Relaxed structures: In2NP

In In2NP, every In atom was replaced by Al or Ga. Each began in the structure of In2NP, and the atoms and the lattice relaxed within its symmetry.

In2NP (Cm), relaxed in r2SCAN (VASP) (doubtful: the result may have an error that comes from the set-up or the analysis):
{"group": "Cm", "cell": {"a": 19.961, "b": 3.845, "c": 6.313, "beta": 90.03}, "sites": [["In", "2a", 0.069, 0.5, 0.5273], ["In", "2a", 0.1246, 0, 0.9675], ["In", "2a", 0.2115, 0, 0.463], ["In", "2a", 0.2758, 0.5, 0.0307], ["In", "2a", 0.3872, 0.5, 0.4668], ["In", "2a", 0.4316, 0, 0.0251], ["N", "2a", 0.1154, 0, 0.6225], ["N", "2a", 0.2247, 0, 0.1186], ["N", "2a", 0.382, 0.5, 0.1233], ["P", "2a", 0.0586, 0.5, 0.1236], ["P", "2a", 0.2721, 0.5, 0.6243], ["P", "2a", 0.4473, 0, 0.6273]]}

In2NP (Cm), relaxed in PBEsol (Quantum ESPRESSO) (doubtful: the result may have an error that comes from the set-up or the analysis):
{"group": "Cm", "cell": {"a": 19.864, "b": 3.821, "c": 6.281, "beta": 90.04}, "sites": [["In", "2a", 0.0694, 0.5, 0.5273], ["In", "2a", 0.1249, 0, 0.9668], ["In", "2a", 0.2114, 0, 0.4621], ["In", "2a", 0.2757, 0.5, 0.0315], ["In", "2a", 0.3872, 0.5, 0.4663], ["In", "2a", 0.4312, 0, 0.0258], ["N", "2a", 0.1155, 0, 0.6223], ["N", "2a", 0.2246, 0, 0.1184], ["N", "2a", 0.3818, 0.5, 0.1231], ["P", "2a", 0.0583, 0.5, 0.1234], ["P", "2a", 0.2722, 0.5, 0.6251], ["P", "2a", 0.4476, 0, 0.6278]]}

In2NP (Cm), relaxed in LDA (SIESTA) (doubtful: the result may have an error that comes from the set-up or the analysis):
{"group": "Cm", "cell": {"a": 19.829, "b": 3.81, "c": 6.277, "beta": 90.06}, "sites": [["In", "2a", 0.0693, 0.5, 0.5263], ["In", "2a", 0.1244, 0, 0.9682], ["In", "2a", 0.2117, 0, 0.4637], ["In", "2a", 0.2756, 0.5, 0.0305], ["In", "2a", 0.3875, 0.5, 0.4658], ["In", "2a", 0.4313, 0, 0.0245], ["N", "2a", 0.1155, 0, 0.623], ["N", "2a", 0.2244, 0, 0.1192], ["N", "2a", 0.3819, 0.5, 0.1225], ["P", "2a", 0.058, 0.5, 0.1237], ["P", "2a", 0.2727, 0.5, 0.6253], ["P", "2a", 0.4477, 0, 0.6275]]}

Al2NP (Cm), relaxed in r2SCAN (VASP) (doubtful: the result may have an error that comes from the set-up or the analysis):
{"group": "Cm", "cell": {"a": 18.022, "b": 3.462, "c": 5.663, "beta": 90.29}, "sites": [["Al", "2a", 0.0739, 0.5, 0.5397], ["Al", "2a", 0.1282, 0, 0.961], ["Al", "2a", 0.2086, 0, 0.4564], ["Al", "2a", 0.2744, 0.5, 0.0438], ["Al", "2a", 0.3872, 0.5, 0.4538], ["Al", "2a", 0.4271, 0, 0.0304], ["N", "2a", 0.1177, 0, 0.6235], ["N", "2a", 0.2242, 0, 0.1201], ["N", "2a", 0.379, 0.5, 0.1213], ["P", "2a", 0.0591, 0.5, 0.1226], ["P", "2a", 0.272, 0.5, 0.6234], ["P", "2a", 0.4487, 0, 0.6241]]}

Al2NP (Cm), relaxed in PBEsol (Quantum ESPRESSO) (doubtful: the result may have an error that comes from the set-up or the analysis):
{"group": "Cm", "cell": {"a": 18.011, "b": 3.466, "c": 5.665, "beta": 90.32}, "sites": [["Al", "2a", 0.0742, 0.5, 0.5406], ["Al", "2a", 0.1284, 0, 0.9604], ["Al", "2a", 0.2083, 0, 0.4552], ["Al", "2a", 0.2742, 0.5, 0.0448], ["Al", "2a", 0.3872, 0.5, 0.4536], ["Al", "2a", 0.4268, 0, 0.0312], ["N", "2a", 0.1175, 0, 0.6233], ["N", "2a", 0.2245, 0, 0.1193], ["N", "2a", 0.379, 0.5, 0.1201], ["P", "2a", 0.059, 0.5, 0.1228], ["P", "2a", 0.2718, 0.5, 0.6241], ["P", "2a", 0.449, 0, 0.6245]]}

Al2NP (Cm), relaxed in LDA (SIESTA) (doubtful: the result may have an error that comes from the set-up or the analysis):
{"group": "Cm", "cell": {"a": 17.924, "b": 3.442, "c": 5.636, "beta": 90.34}, "sites": [["Al", "2a", 0.0735, 0.5, 0.9697], ["Al", "2a", 0.1128, 0, 0.5463], ["Al", "2a", 0.226, 0, 0.9553], ["Al", "2a", 0.2914, 0.5, 0.5442], ["Al", "2a", 0.3717, 0.5, 0.0393], ["Al", "2a", 0.4256, 0, 0.4605], ["N", "2a", 0.1213, 0, 0.8797], ["N", "2a", 0.2757, 0.5, 0.8801], ["N", "2a", 0.3822, 0.5, 0.3766], ["P", "2a", 0.0507, 0.5, 0.3756], ["P", "2a", 0.2279, 0, 0.3751], ["P", "2a", 0.4413, 0, 0.8775]]}

Ga2NP (Cm), relaxed in LDA (SIESTA) (doubtful: the result may have an error that comes from the set-up or the analysis):
{"group": "Cm", "cell": {"a": 18.117, "b": 3.484, "c": 5.752, "beta": 90.11}, "sites": [["Ga", "2a", 0.0713, 0.5, 0.529], ["Ga", "2a", 0.1249, 0, 0.9675], ["Ga", "2a", 0.2118, 0, 0.4644], ["Ga", "2a", 0.2746, 0.5, 0.0329], ["Ga", "2a", 0.388, 0.5, 0.4596], ["Ga", "2a", 0.4291, 0, 0.0227], ["N", "2a", 0.1171, 0, 0.6248], ["N", "2a", 0.2236, 0, 0.1223], ["N", "2a", 0.3802, 0.5, 0.1222], ["P", "2a", 0.0577, 0.5, 0.1245], ["P", "2a", 0.2736, 0.5, 0.625], ["P", "2a", 0.4482, 0, 0.625]]}
